Computed properties of GdIr3Pt2 (P6/mmm)

This crystal was derived from LaIr3Pt2 (P6/mmm) by replacing La by Gd.

The geometry is from PBEsol (our DFT code, 420 eV cutoff) under symmetry constraints. Values from the hybrid HSE06 (our DFT code) and the machine-learned potential MACE-MPA-0 follow a separate relaxation.

Computing times, on virtual CPUs of a shared AMD EPYC server
Method | k-points | One run
PBEsol (our DFT code) | 9×9×9 | 95 s on 2 CPUs
TM (VASP) | 9×9×9 | not given
r2SCAN (VASP) | 9×9×9 | not given
HSE06 (our DFT code) | 7×7×7 | 35 s on 12 CPUs
MACE-MPA-0 | n/a | under 1 s on 1 CPU
One run is the wall time to compute the 6-atom cell from scratch, at fixed geometry with those k-points, plus any analysis of its bands, orbitals and charges, which differs between methods.

PBEsol: Without U the 4f levels lie too near the Fermi level. HSE06: An open 4f shell can settle in one of several states, which need not be the lowest. HSE06 tends to make a metal's bands too wide and its moments too large, so a GGA is often nearer to measurement. The density of states is a broadened average over interpolated bands, and can be 20% or more from the value at the Fermi level itself. Bulk GdIr3Pt2 was computed with parallel spins. At its relaxed geometry under PBEsol, the lower of two antiparallel starts ends within 15 meV per magnetic atom, so the true order is left open.

The crystal is hexagonal (P6/mmm). Its primitive cell in POSCAR format:
GdIr3Pt2
1.0
5.2479 0 0
-2.624 4.5448 0
0 0 4.3417
Gd Ir Pt
1 3 2
Direct
0 0 0
0.5 0 0.5
0.5 0.5 0.5
0 0.5 0.5
0.3333 0.6667 0
0.6667 0.3333 0

Formation energy (eV/atom): PBEsol gives −0.440, HSE06 gives −0.521, MACE-MPA-0 gives −0.455
Spin moment per atom (μB): PBEsol gives 1.15, HSE06 gives 1.14
Volume per atom (Å³): PBEsol gives 17.26, HSE06 gives 17.39, MACE-MPA-0 gives 17.92
Bulk modulus (GPa): HSE06 gives 240, MACE-MPA-0 gives 214
Density of states at E_F (states/eV per atom): PBEsol gives 0.81, HSE06 gives 0.53
Shear modulus (GPa): HSE06 gives 109, MACE-MPA-0 gives 85

It has no band gap in PBEsol, and the states at the Fermi level are mainly Ir d. It has none in HSE06 either.

At 0 K, PBEsol in the program VASP finds no imaginary vibration at the zone centre, though r2SCAN in the program VASP finds a vibration that is very soft or unstable.